Relaxed structures: InGa3S4

One point defect at a time was put into InGa3S4: S vacancy (site 4 of 4); Ga vacancy (site 2 of 3); In vacancy. The perfect cell has 32 atoms. Its lattice was held, and the atoms relaxed.

InGa3S4 (P3m1), relaxed in rev-vdW-DF2 (VASP):
{"group": "P3m1", "cell": {"a": 3.665, "c": 15.78}, "sites": [["Ga", "1b", "1/3", "2/3", 0.3388], ["Ga", "1c", "2/3", "1/3", 0.6709], ["Ga", "1c", "2/3", "1/3", 0.8263], ["In", "1b", "1/3", "2/3", 0.1723], ["S", "1b", "1/3", "2/3", 0.6035], ["S", "1b", "1/3", "2/3", 0.8933], ["S", "1c", "2/3", "1/3", 0.0887], ["S", "1c", "2/3", "1/3", 0.4062]]}

A neutral S vacancy (site 4 of 4) in InGa3S4 (P3m1), 32-atom cell, relaxed in r2SCAN+D3(BJ) (VASP):
{"group": "P3m1", "cell": {"a": 7.284, "c": 15.766}, "sites": [["Ga", "1a", 0, 0, 0.6606], ["Ga", "1c", "2/3", "1/3", 0.1781], ["Ga", "1c", "2/3", "1/3", 0.3323], ["Ga", "3d", 0.0002, 0.5001, 0.6594], ["Ga", "3d", 0.1563, 0.3126, 0.3316], ["Ga", "3d", 0.1647, 0.3294, 0.1753], ["In", "1a", 0, 0, 0.8263], ["In", "3d", 0.0002, 0.5001, 0.8253], ["S", "1a", 0, 0, 0.1064], ["S", "1c", "2/3", "1/3", 0.5938], ["S", "1c", "2/3", "1/3", 0.9078], ["S", "3d", 0.0021, 0.501, 0.3951], ["S", "3d", 0.166, 0.3319, 0.5934], ["S", "3d", 0.1671, 0.3341, 0.9082], ["S", "3d", 0.5005, 0.001, 0.1113]]}

A neutral S vacancy (site 4 of 4) in InGa3S4 (P3m1), 32-atom cell, relaxed in rev-vdW-DF2 (VASP):
{"group": "P3m1", "cell": {"a": 7.331, "c": 15.78}, "sites": [["Ga", "1a", 0, 0, 0.6611], ["Ga", "1c", "2/3", "1/3", 0.1774], ["Ga", "1c", "2/3", "1/3", 0.3327], ["Ga", "3d", 0.0002, 0.5001, 0.6594], ["Ga", "3d", 0.1563, 0.3125, 0.3318], ["Ga", "3d", 0.165, 0.33, 0.1741], ["In", "1a", 0, 0, 0.8276], ["In", "3d", 0.0001, 0.5, 0.8262], ["S", "1a", 0, 0, 0.1044], ["S", "1c", "2/3", "1/3", 0.5925], ["S", "1c", "2/3", "1/3", 0.91], ["S", "3d", 0.0021, 0.501, 0.3967], ["S", "3d", 0.1658, 0.3316, 0.5921], ["S", "3d", 0.1672, 0.3344, 0.9103], ["S", "3d", 0.5008, 0.0015, 0.1088]]}

A neutral Ga vacancy (site 2 of 3) in InGa3S4 (P3m1), 32-atom cell, spin-polarized, relaxed in r2SCAN+D3(BJ) (VASP):
{"group": "P3m1", "cell": {"a": 7.284, "c": 15.766}, "sites": [["Ga", "1a", 0, 0, 0.3724], ["Ga", "1b", "1/3", "2/3", 0.6645], ["Ga", "3d", 0.014, 0.507, 0.3139], ["Ga", "3d", 0.3344, 0.1672, 0.6639], ["Ga", "3d", 0.5069, 0.0138, 0.1567], ["In", "1b", "1/3", "2/3", 0.8308], ["In", "3d", 0.3323, 0.1662, 0.8303], ["S", "1a", 0, 0, 0.597], ["S", "1a", 0, 0, 0.9129], ["S", "1b", "1/3", "2/3", 0.1048], ["S", "1b", "1/3", "2/3", 0.3909], ["S", "3d", 0.0004, 0.5002, 0.5973], ["S", "3d", 0.3079, 0.154, 0.1201], ["S", "3d", 0.3477, 0.1739, 0.3897], ["S", "3d", 0.5005, 0.0009, 0.9123]]}

A neutral Ga vacancy (site 2 of 3) in InGa3S4 (P3m1), 32-atom cell, spin-polarized, relaxed in rev-vdW-DF2 (VASP):
{"group": "P3m1", "cell": {"a": 7.331, "c": 15.78}, "sites": [["Ga", "1a", 0, 0, 0.3727], ["Ga", "1b", "1/3", "2/3", 0.6642], ["Ga", "3d", 0.0141, 0.5071, 0.314], ["Ga", "3d", 0.335, 0.1675, 0.6637], ["Ga", "3d", 0.5072, 0.0144, 0.1555], ["In", "1b", "1/3", "2/3", 0.8314], ["In", "3d", 0.3326, 0.1663, 0.8309], ["S", "1a", 0, 0, 0.5959], ["S", "1a", 0, 0, 0.9146], ["S", "1b", "1/3", "2/3", 0.1027], ["S", "1b", "1/3", "2/3", 0.3924], ["S", "3d", 0.0005, 0.5002, 0.5955], ["S", "3d", 0.3054, 0.1527, 0.1188], ["S", "3d", 0.3485, 0.1742, 0.3916], ["S", "3d", 0.5005, 0.0009, 0.9142]]}

A neutral In vacancy in InGa3S4 (P3m1), 32-atom cell, spin-polarized, relaxed in r2SCAN+D3(BJ) (VASP):
{"group": "P3m1", "cell": {"a": 7.284, "c": 15.766}, "sites": [["Ga", "1a", 0, 0, 0.5836], ["Ga", "1c", "2/3", "1/3", 0.1759], ["Ga", "1c", "2/3", "1/3", 0.33], ["Ga", "3d", 0.1653, 0.3305, 0.177], ["Ga", "3d", 0.1679, 0.3359, 0.3324], ["Ga", "3d", 0.5078, 0.0155, 0.6697], ["In", "3d", 0.0036, 0.5018, 0.8363], ["S", "1a", 0, 0, 0.1106], ["S", "1a", 0, 0, 0.4026], ["S", "1c", "2/3", "1/3", 0.5926], ["S", "1c", "2/3", "1/3", 0.9155], ["S", "3d", 0.0016, 0.5008, 0.1125], ["S", "3d", 0.1489, 0.2978, 0.9003], ["S", "3d", 0.1757, 0.3514, 0.5944], ["S", "3d", 0.5007, 0.0014, 0.398]]}

A neutral In vacancy in InGa3S4 (P3m1), 32-atom cell, spin-polarized, relaxed in rev-vdW-DF2 (VASP):
{"group": "P3m1", "cell": {"a": 7.331, "c": 15.78}, "sites": [["Ga", "1a", 0, 0, 0.5857], ["Ga", "1c", "2/3", "1/3", 0.1752], ["Ga", "1c", "2/3", "1/3", 0.3303], ["Ga", "3d", 0.1657, 0.3315, 0.1761], ["Ga", "3d", 0.1684, 0.3368, 0.3323], ["Ga", "3d", 0.508, 0.016, 0.6701], ["In", "3d", 0.0039, 0.502, 0.8378], ["S", "1a", 0, 0, 0.1089], ["S", "1a", 0, 0, 0.4025], ["S", "1c", "2/3", "1/3", 0.5912], ["S", "1c", "2/3", "1/3", 0.9181], ["S", "3d", 0.0014, 0.5007, 0.1099], ["S", "3d", 0.1472, 0.2945, 0.9017], ["S", "3d", 0.1766, 0.3531, 0.5928], ["S", "3d", 0.5007, 0.0014, 0.3997]]}
